Crystal record: AuPb4P2 (C2/m)

AuPb4P2 was derived from AuSn4P2 (C2/m) by replacing Sn by Pb.

The geometry is from r2SCAN (our DFT code, 500 eV cutoff) under symmetry constraints. Values from the hybrid HSE06 (our DFT code) and PBEsol (our DFT code) follow a separate relaxation.

Computing times, on virtual CPUs of a shared AMD EPYC server
Method | k-points | One run
r2SCAN (our DFT code) | 10×6×10 | 2.8 min on 1 CPU
r2SCAN (VASP) | 10×6×10 | not given
PBEsol (our DFT code) | 10×6×10 | 1.8 min on 1 CPU
r2SCAN+SOC (our DFT code) | 10×6×10 | 2.1 min on 4 CPUs
HSE06 (our DFT code) | 8×5×8 | 62 s on 8 CPUs
One run is the wall time to compute the 7-atom cell from scratch, at fixed geometry with those k-points, plus any analysis of its bands, orbitals and charges, which differs between methods.

The formation energy's elemental references include orthorhombic P. HSE06 tends to make a metal's bands too wide and its moments too large, so a GGA is often nearer to measurement. The density of states is a broadened average over interpolated bands, and can be 20% or more from the value at the Fermi level itself.

The crystal is monoclinic, C2/m (No. 12), with a = 15.422 Å, b = 3.972 Å, c = 6.959 Å, β = 112.7°. Its sites are P 4i (0.3053, 0, 0.331); Pb 4i (0.0848, 0, 0.711), 4i (0.6518, 0, 0.240); Au 2a (0, 0, 0).

Method | Formation energy (eV/atom) | Volume per atom (Å³) | Density of states at E_F (states/eV per atom)
r2SCAN | 0.045 | 28.08 | 0.32
HSE06 | 0.117 | 27.92 | 0.27
PBEsol | 0.119 | 26.92 | 0.36

It has no band gap in r2SCAN. It has none in HSE06 either. SG4 in the program VASP has no result, as its relaxation didn't settle in 14 steps. The machine-learned potential SevenNet-0 has no result, as it relaxes the crystal to another structure.

In r2SCAN it is unstable against its elements.